Relaxed structures: Ga4Al3As6Sb

The amount of C in Ga4Al3As6Sb was varied, by putting it in place of one As atom (site 3 of 3) in cells of 28 and 14 atoms. In each cell the atoms and the lattice relaxed.

Ga4Al3As6Sb (I-4m2), relaxed in r2SCAN (VASP):
{"group": "I-4m2", "cell": {"a": 4.066, "c": 40.168}, "sites": [["Al", "2b", 0, 0, 0.5], ["Al", "4e", 0, 0, 0.2092], ["As", "4f", 0, 0.5, 0.0347], ["As", "4f", 0, 0.5, 0.1744], ["As", "4f", 0, 0.5, 0.6046], ["Ga", "4e", 0, 0, 0.0698], ["Ga", "4e", 0, 0, 0.3606], ["Sb", "2d", 0, 0.5, 0.75]]}

Ga4Al3As6Sb (I-4m2), relaxed in PBEsol+D3(BJ) (SIESTA):
{"group": "I-4m2", "cell": {"a": 4.043, "c": 39.948}, "sites": [["Al", "2b", 0, 0, 0.5], ["Al", "4e", 0, 0, 0.2093], ["As", "4f", 0, 0.5, 0.0347], ["As", "4f", 0, 0.5, 0.1745], ["As", "4f", 0, 0.5, 0.6045], ["Ga", "4e", 0, 0, 0.0697], ["Ga", "4e", 0, 0, 0.3606], ["Sb", "2d", 0, 0.5, 0.75]]}

C substituting for As (site 3 of 3) in Ga4Al3As6Sb (I-4m2), 8.33% C, relaxed in PBEsol (VASP):
28
Lattice="-4.0083 3.9835 0 -4.0084 -3.9836 0 -2.0042 -1.9918 19.8298" pbc="T T T"
Al -6.013 -1.699 0.281
Al -6.012 1.699 0.281
C -6.013 0 1.356
As -2.004 0 1.359
Ga -7.726 0 2.454
Ga -4.299 0 2.454
As -4.008 -1.992 3.916
As -4.008 1.992 3.918
Ga -6.011 -2.062 5.302
Ga -2.005 -1.921 5.302
As -6.013 0 6.708
As -2.004 0 6.832
Al -7.978 -0.007 8.171
Al -4.047 0.006 8.171
Sb -4.008 -1.992 9.878
Sb -4.008 1.992 9.898
Al -6.002 -2.001 11.564
Al -2.015 -1.982 11.564
As -6.013 -3.984 12.997
As -6.013 0 12.979
Ga -8.012 -0.03 14.424
Ga -4.013 0.03 14.424
As -4.008 -1.992 15.785
As -8.017 -1.992 15.886
Ga -5.952 -1.993 17.268
Ga -2.065 -1.991 17.268
As -6.013 -3.984 18.674
As -6.013 0 18.672

C substituting for As (site 3 of 3) in Ga4Al3As6Sb (I-4m2), 8.33% C, relaxed in r2SCAN (VASP):
28
Lattice="-4.0146 3.9884 0 -4.0114 -3.9851 0 -2.0057 -1.9926 19.852" pbc="T T T"
Al -6.019 -1.703 0.275
Al -6.02 1.708 0.275
C -6.019 0.002 1.347
As -2.006 0.001 1.361
Ga -7.739 0.003 2.465
Ga -4.3 0.002 2.465
As -4.012 -1.992 3.932
As -4.014 1.995 3.934
Ga -6.018 -2.054 5.314
Ga -2.007 -1.93 5.314
As -6.019 0.002 6.739
As -2.006 0.001 6.842
Al -7.995 -0.001 8.182
Al -4.044 0.006 8.182
Sb -4.012 -1.992 9.893
Sb -4.014 1.995 9.908
Al -6.01 -2 11.577
Al -2.014 -1.984 11.577
As -6.018 -3.984 13.001
As -6.019 0.002 12.985
Ga -8.02 -0.025 14.435
Ga -4.019 0.03 14.435
As -4.012 -1.992 15.801
As -8.025 -1.99 15.892
Ga -5.961 -1.992 17.283
Ga -2.064 -1.991 17.283
As -6.018 -3.984 18.691
As -6.019 0.002 18.688

C substituting for As (site 3 of 3) in Ga4Al3As6Sb (I-4m2), 8.33% C, relaxed in PBEsol+D3(BJ) (SIESTA):
28
Lattice="-3.9892 3.9629 0 -3.989 -3.9627 0 -1.9945 -1.9813 19.7362" pbc="T T T"
Al -5.984 -1.698 0.277
Al -5.983 1.699 0.277
C -5.984 0 1.348
As -1.995 0 1.352
Ga -7.689 0 2.442
Ga -4.278 0.001 2.442
As -3.989 -1.981 3.899
As -3.989 1.982 3.902
Ga -5.982 -2.057 5.284
Ga -1.996 -1.906 5.284
As -5.984 0 6.68
As -1.995 0 6.819
Al -7.934 -0.008 8.14
Al -4.033 0.009 8.14
Sb -3.989 -1.981 9.827
Sb -3.989 1.982 9.852
Al -5.97 -1.993 11.5
Al -2.008 -1.97 11.5
As -5.984 -3.963 12.927
As -5.984 0 12.905
Ga -7.972 -0.034 14.349
Ga -3.995 0.035 14.349
As -3.989 -1.981 15.704
As -7.978 -1.981 15.815
Ga -5.92 -1.983 17.187
Ga -2.058 -1.98 17.187
As -5.983 -3.963 18.593
As -5.984 0 18.59

C substituting for As (site 3 of 3) in Ga4Al3As6Sb (I-4m2), 16.7% C, relaxed in PBEsol (VASP):
14
Lattice="0 -3.8968 0 -3.9362 0 0 1.9681 -1.9484 -19.759" pbc="T T T"
Al 0 -3.897 -19.214
C 0 -1.948 -18.438
Ga -1.968 -1.948 -17.581
As -1.968 -3.897 -16.024
Ga 0 -3.897 -14.638
As 0 -1.948 -13.129
Al -1.968 -1.948 -11.712
Sb -1.968 -3.897 -9.925
Al 0 -3.897 -8.211
As 0 -1.948 -6.765
Ga -1.968 -1.948 -5.299
As -1.968 -3.897 -3.867
Ga 0 -3.897 -2.397
As 0 -1.948 -0.991

C substituting for As (site 3 of 3) in Ga4Al3As6Sb (I-4m2), 16.7% C, relaxed in r2SCAN (VASP):
14
Lattice="0 -3.9023 0 -3.9441 0 0 1.9721 -1.9511 -19.7747" pbc="T T T"
Al 0 -3.902 -19.251
C 0 -1.951 -18.457
Ga -1.972 -1.951 -17.573
As -1.972 -3.902 -16.015
Ga 0 -3.902 -14.634
As 0 -1.951 -13.119
Al -1.972 -1.951 -11.715
Sb -1.972 -3.902 -9.931
Al 0 -3.902 -8.221
As 0 -1.951 -6.784
Ga -1.972 -1.951 -5.314
As -1.972 -3.902 -3.884
Ga 0 -3.902 -2.41
As 0 -1.951 -1.006

C substituting for As (site 3 of 3) in Ga4Al3As6Sb (I-4m2), 16.7% C, relaxed in PBEsol+D3(BJ) (SIESTA):
14
Lattice="0 -3.8853 0 -3.9203 0 0 1.9601 -1.9427 -19.6468" pbc="T T T"
Al 0 -3.885 -19.109
C 0 -1.943 -18.335
Ga -1.96 -1.943 -17.482
As -1.96 -3.885 -15.932
Ga 0 -3.885 -14.544
As 0 -1.943 -13.042
Al -1.96 -1.943 -11.631
Sb -1.96 -3.885 -9.873
Al 0 -3.885 -8.177
As 0 -1.943 -6.74
Ga -1.96 -1.943 -5.278
As -1.96 -3.885 -3.847
Ga 0 -3.885 -2.383
As 0 -1.943 -0.978
